ZnTiAg2 (Fm-3m)

This crystal was derived from LiTiPt2 (Fm-3m) by replacing Li by Zn, then replacing Pt by Ag.

The geometry is from r2SCAN (our DFT code, 500 eV cutoff) under symmetry constraints. Values from PBE (ABINIT), the machine-learned potential PET-OMAD-S and LDA (GPAW) follow a separate relaxation.

Computing times, on virtual CPUs of a shared Intel Xeon (Granite Rapids) server
Method | k-points | One run
r2SCAN (our DFT code) | 10×10×10 | 28 s on 1 CPU
r2SCAN (GPAW) | 10×10×10 | not given
PBE (ABINIT) | 10×10×10 | not given
LDA (GPAW) | 10×10×10 | not given
r2SCAN+SOC (our DFT code) | 10×10×10 | 2.1 min on 1 CPU
PET-OMAD-S | n/a | under 1 s on 1 CPU
One run is the wall time to compute the 4-atom cell from scratch, at fixed geometry with those k-points, plus any analysis of its bands, orbitals and charges, which differs between methods.

The density of states is a broadened average over interpolated bands, and can be 20% or more from the value at the Fermi level itself. The Fermi velocity is from interpolated bands, which at times puts it 10 to 20% too low.

Property | Method and value
Formation energy (eV/atom) | r2SCAN gives 0.016, PBE gives −0.008, PET-OMAD-S gives −0.029
Volume per atom (Å³) | r2SCAN gives 16.07, PBE gives 16.58, PET-OMAD-S gives 15.69, LDA gives 15.15
Bulk modulus (GPa) | PET-OMAD-S gives 118
Density of states at E_F (states/eV per atom) | r2SCAN gives 0.47, PBE gives 0.51, LDA gives 0.46
Mean Fermi velocity (10⁵ m/s) | r2SCAN gives 4.4, PBE gives 4.0, LDA gives 4.3

It has no band gap in r2SCAN, and the states at the Fermi level are mainly Ti d.

At 0 K, PET-OMAD-S finds a vibration that is very soft or unstable.

The crystal is cubic (Fm-3m). Its primitive cell in POSCAR format:
ZnTiAg2
1.0
0 3.1795 3.1795
3.1795 0 3.1795
3.1795 3.1795 0
Zn Ti Ag
1 1 2
Direct
0.5 0.5 0.5
0 0 0
0.25 0.25 0.25
0.75 0.75 0.75